Tetragonal CuAl2Se4 from first principles

The starting structure is a calculated one from the Alexandria database (agm005989107).

r2SCAN: meta-GGA DFT (our DFT code), gave the structure
HSE06: hybrid DFT (VASP), relaxed for itself
PBEsol: plane-wave DFT (our DFT code), relaxed for itself

Computing times, on virtual CPUs of a shared AMD EPYC server
Method | k-points | One run
r2SCAN (our DFT code) | 7×7×7 | 60 s on 1 CPU
r2SCAN (GPAW) | 7×7×7 | not given
PBEsol (our DFT code) | 7×7×7 | 52 s on 1 CPU
r2SCAN (our DFT code, second run) | 7×7×7 | 39 s on 1 CPU
rMS-RPBEl (VASP) | 7×7×7 | not given
HSE06 (VASP) | 6×6×6 | not given
One run is the wall time to compute the 7-atom cell from scratch, at fixed geometry with those k-points, plus any analysis of its bands, orbitals and charges, which differs between methods. HSE06 (VASP) takes its exact exchange from every second k-point along each axis.

The resistivity is only the part that phonons cause in a perfect, ordered crystal, by the Boltzmann equation with harmonic phonons and no thermal expansion. In tests, half of 74 compounds measured 1.1 to 2 times r2SCAN's value, or 1.2 to 2.1 times PBEsol's, in part from their defects. A quarter measured more, carbides often several times as much, and a few about a third less than was computed. The mean over directions is the inverse of the mean conductivity, and is near a polycrystal's value. HSE06 tends to make a metal's bands too wide and its moments too large, so a GGA is often nearer to measurement.

data_CuAl2Se4
_symmetry_space_group_name_H-M 'I-42m'
_symmetry_Int_Tables_number 121
_cell_length_a 5.297
_cell_length_b 5.297
_cell_length_c 11.662
_cell_angle_alpha 90
_cell_angle_beta 90
_cell_angle_gamma 90
loop_
_atom_site_label
_atom_site_fract_x
_atom_site_fract_y
_atom_site_fract_z
Al1 0 0.5 0.25
Cu1 0 0 0
Se1 0.2611 0.2611 0.1217

Property | Method and value
Formation energy (eV/atom) | r2SCAN gives −0.751, HSE06 gives −0.722, PBEsol gives −0.593
Volume per atom (Å³) | r2SCAN gives 23.37, HSE06 gives 23.37, PBEsol gives 22.56
Resistivity from phonons at 300 K (mean over directions), in μΩ cm | PBEsol gives 46.3
Bulk modulus (GPa) | PBEsol gives 42

It has no band gap in r2SCAN, and the states at the Fermi level are mainly Se p and Cu d. It has none in HSE06 either.

At 0 K, PBEsol finds no imaginary vibration in a supercell of 56 atoms.